Computed properties of RbLiZrF6 (P312)

RbLiZrF6 was modelled from CsLiTiF6 (P312) by replacing Ti by Zr, then replacing Cs by Rb.

We optimised the atoms and lattice with plane-wave r2SCAN in our DFT code, keeping the symmetry. For comparison we relaxed it with the hybrid HSE06 (VASP), PBEsol (our DFT code) and the machine-learned potential PET-MAD-S 1.6.

Computing times, on virtual CPUs of a shared AMD EPYC server
Method | k-points | One run
r2SCAN (our DFT code) | 5×5×4 | 27 s on 1 CPU
PBEsol (our DFT code) | 5×5×4 | 20 s on 1 CPU
SCAN+rVV10 (VASP) | 5×5×4 | not given
r2SCAN+D3(BJ)-ATM (our DFT code) | 5×5×4 | 19 s on 1 CPU
SCAN0 (VASP) | 3×3×3 | not given
HSE06 (VASP) | 3×3×3 | not given
PET-MAD-S 1.6 | n/a | under 1 s on 1 CPU
One run is the wall time to compute the 9-atom cell from scratch, at fixed geometry with those k-points, plus any analysis of its bands, orbitals and charges, which differs between methods. Semilocal runs correct the energies, forces and stresses of SCAN0 (VASP) and HSE06 (VASP) for a coarse k-mesh, and a single run's time leaves them out.

The HSE06 k-mesh is coarse, which can put its gap about 0.05 eV off.

The crystal is trigonal (P312). Its primitive cell in extended XYZ format, in Å:
9
Lattice="5.4117 0 0 -2.7058 4.6867 0 0 0 6.093" pbc="T T T"
Li 0 3.124 3.047
F 2.076 0.018 1.914
F 4.358 1.789 1.914
F 1.684 2.88 1.914
F 3.728 2.88 4.179
F 3.336 0.018 4.179
F 1.054 1.789 4.179
Zr 2.706 1.562 3.047
Rb 0 0 0

Rb has 6 F at 2.82 Å; Li has 6 F at 2.04 Å; Zr has 6 F at 2.02 Å.

Property | Method and value
Band gap (eV) | r2SCAN gives 7.85, HSE06 gives 9.42, PBEsol gives 7.21
Formation energy (eV/atom) | r2SCAN gives −3.658, HSE06 gives −3.575, PBEsol gives −3.415, PET-MAD-S 1.6 gives −3.686
Volume per atom (Å³) | r2SCAN gives 17.17, HSE06 gives 17.57, PBEsol gives 17.19, PET-MAD-S 1.6 gives 17.10
Mean static permittivity | r2SCAN gives 5.8, PBEsol gives 6.2
Bulk modulus (GPa) | PBEsol gives 24, PET-MAD-S 1.6 gives 28
Mean electronic permittivity | r2SCAN gives 1.95, PBEsol gives 2.02
Shear modulus (GPa) | PBEsol gives 11, PET-MAD-S 1.6 gives 13

In r2SCAN the gap is nearly direct; the valence edge is mainly F p; the conduction edge is mainly Zr d.

At 0 K, r2SCAN finds no imaginary vibration at the zone centre.